Tetragonal TiTa2NbC4 from first principles

The starting structure is that of TaC (Fm-3m), with 1/4 of the Ta replaced by Ti and 1/4 of the Ta replaced by Nb in one ordered arrangement.

Method
The geometry is from PBEsol (420 eV cutoff) under symmetry constraints. Values from the machine-learned potential SevenNet-0 and r2SCAN follow a separate relaxation.

Computing times, on virtual CPUs of a shared Intel Xeon (Granite Rapids) server
Method | k-points | One run
PBEsol | 13×13×5 | 56 s on 1 CPU
r2SCAN | 13×13×5 | 44 s on 1 CPU
SevenNet-0 | n/a | under 1 s on 1 CPU
One run is the wall time to compute the 8-atom cell from scratch, at fixed geometry with those k-points, plus any analysis of its bands, orbitals and charges, which differs between methods.

The formation energy's elemental references include diamond-cubic C. The resistivity is only the part that phonons cause in a perfect, ordered crystal, by the Boltzmann equation with harmonic phonons and no thermal expansion. In tests, half of 39 compounds measured 1.2 to 2 times PBEsol's, in part from their defects. A third measured more, carbides often several times as much, and a few somewhat less. Spin-orbit coupling is left out, and can matter with Ta: in tests with Ta, W, Re, Ir and Pt, leaving it out put the resistivity 4 to 36% low. The mean over directions is the inverse of the mean conductivity, and is near a polycrystal's value.

Structure
The crystal is tetragonal (P4mm). Its primitive cell in fractional coordinates:
a, b, c = 3.125, 3.125, 8.797 Å; α, β, γ = 90°, 90°, 90°
C 0 0 0.2476
C 0.5 0.5 0.4984
C 0 0 0.7532
C 0.5 0.5 0.0011
Ti 0 0 0.9982
Nb 0.5 0.5 0.7561
Ta 0.5 0.5 0.243
Ta 0 0 0.5026

Stability
At 0 K, PBEsol finds no imaginary vibration in a supercell of 144 atoms.

Properties
Formation energy (eV/atom): PBEsol gives −0.760, SevenNet-0 gives −0.707, r2SCAN gives −0.837
Volume per atom (Å³): PBEsol gives 10.74, SevenNet-0 gives 11.06, r2SCAN gives 10.94
Resistivity from phonons at 300 K (mean over directions), in μΩ cm: PBEsol gives 19.0
Bulk modulus (GPa): PBEsol gives 318, SevenNet-0 gives 294, r2SCAN gives 311

It has no band gap in PBEsol.